Computed properties of SrPtO3 (P63/mmc)

This crystal was modelled from BaNiO3 (P63/mmc) by replacing Ba by Sr, then replacing Ni by Pt.

HSE06: hybrid DFT (our DFT code), gave the structure
r2SCAN: meta-GGA DFT (our DFT code), relaxed for itself
PET-MAD-S 1.6: machine-learned potential, relaxed for itself

Computing times, on virtual CPUs of a shared AMD EPYC server
Method | k-points | One run
HSE06 (our DFT code) | 6×6×6 | 47 s on 4 CPUs
HSE06 (VASP) | 3×3×3 | not given
r2SCAN (our DFT code) | 6×6×6 | 28 s on 1 CPU
r2SCAN+rVV10 (our DFT code) | 6×6×6 | 16 s on 1 CPU
M11 (VASP) | 3×3×3 | not given
HSE06+BSE (VASP) | 6×6×6 | not given
PET-MAD-S 1.6 | n/a | under 1 s on 1 CPU
One run is the wall time to compute the 10-atom cell from scratch, at fixed geometry with those k-points, plus any analysis of its bands, orbitals and charges, which differs between methods. Semilocal runs correct the energies, forces and stresses of HSE06 (VASP) for a coarse k-mesh, and a single run's time leaves them out. The time of a method with +BSE in its name includes its semilocal bands and screening, but not the run whose gap it borrows.

A machine-learned potential finds that this structure, once disturbed, distorts and gains at least 81 meV per atom. Spin-orbit coupling is left out of the properties listed below, though the crystal holds Pt.

data_SrPtO3
_symmetry_space_group_name_H-M 'P63/mmc'
_symmetry_Int_Tables_number 194
_cell_length_a 5.438
_cell_length_b 5.438
_cell_length_c 5.484
_cell_angle_alpha 90
_cell_angle_beta 90
_cell_angle_gamma 120
loop_
_atom_site_label
_atom_site_fract_x
_atom_site_fract_y
_atom_site_fract_z
O1 0.3124 0.1562 0.25
Pt1 0 0 0
Sr1 0.3333 0.6667 0.25

Property | Method and value
Band gap (eV) | HSE06 gives 3.43, r2SCAN gives 2.04
Formation energy (eV/atom) | HSE06 gives −1.464, r2SCAN gives −1.621
Volume per atom (Å³) | HSE06 gives 14.05, r2SCAN gives 14.05, PET-MAD-S 1.6 gives 14.06
Harmonic-mean electron mass (m_e) | r2SCAN gives 0.891
Harmonic-mean hole mass (m_e) | r2SCAN gives 1.77
Highest TO phonon at Γ (cm⁻¹) | PET-MAD-S 1.6 gives 642

In HSE06 the gap is indirect. M11 typically makes a semiconductor's gap 4.2 eV too wide. The hybrid M11 in the program VASP disagrees on the band gap, giving 8.66 eV. Excitons were added by the Bethe-Salpeter equation (HSE06+BSE, in VASP), on r2SCAN bands moved rigidly to the gap of HSE06. In tests, such excitons' binding energies lay 10 to 90% above those of published calculations. The ions are held still. In a polar crystal their screening weakens the real binding, at times severalfold if it is well under 1 eV. In HSE06+BSE, the lowest direct exciton's binding energy is 1.32 eV. The binding energy counts from the smallest direct gap, and that exciton is dark or weak.

At 0 K, PBEsol in our DFT code finds it unstable against strain.